Computed properties of CrReO6 (P21/m)

CrReO6 was built from WMoO6 (P21/m; itself made from MoO3 by substitution) by replacing W by Cr, then replacing Mo by Re.

Method
The geometry is from rev-vdW-DF2 (VASP, 520 eV cutoff) under symmetry constraints.

Computing times, on virtual CPUs of a shared server
Method | k-points | One run
rev-vdW-DF2 (VASP) | 8×9×2 | 4.2 min on 8 CPUs
r2SCAN+rVV10 (VASP) | 8×9×2 | 7.2 min on 6 CPUs
One run is the wall time to compute the 16-atom cell from scratch, at fixed geometry with those k-points, plus any analysis of its bands, orbitals and charges, which differs between methods.

The density of states is a broadened average over interpolated bands, and can be 20% or more from the value at the Fermi level itself. The orbitals' densities at the program's own Fermi level add up to more than the rev-vdW-DF2 density of states. Two such values in three are over 10% too low, and some by half. The properties listed below are for a state with no moment on Cr.

Structure
The crystal is monoclinic (P21/m). Its primitive cell in extended XYZ format, in Å:
16
Lattice="3.8189 0 0.0414 0 3.6319 0 0.1035 0 13.6027" pbc="T T T"
O 1.926 2.724 10.004
O 1.996 0.908 3.64
O 3.863 0.908 10.825
O 0.06 2.724 2.819
O 1.971 2.724 5.983
O 1.952 0.908 7.661
O 0.012 0.908 0.809
O 3.91 2.724 12.835
O 3.855 2.724 8.177
O 1.971 0.908 12.524
O 0.067 0.908 5.467
O 1.951 2.724 1.12
Re 1.944 2.724 8.312
Re 1.979 0.908 5.332
Cr 3.566 0.908 12.395
Cr 0.357 2.724 1.249

Properties
Property | rev-vdW-DF2
Formation energy (eV/atom) | −1.582
Volume per atom (Å³) | 11.79
Density of states within 0.4 eV of E_F (states/eV per atom) | 0.27

It has no band gap in rev-vdW-DF2, and the states at the Fermi level are mainly Re d, Cr d and O p.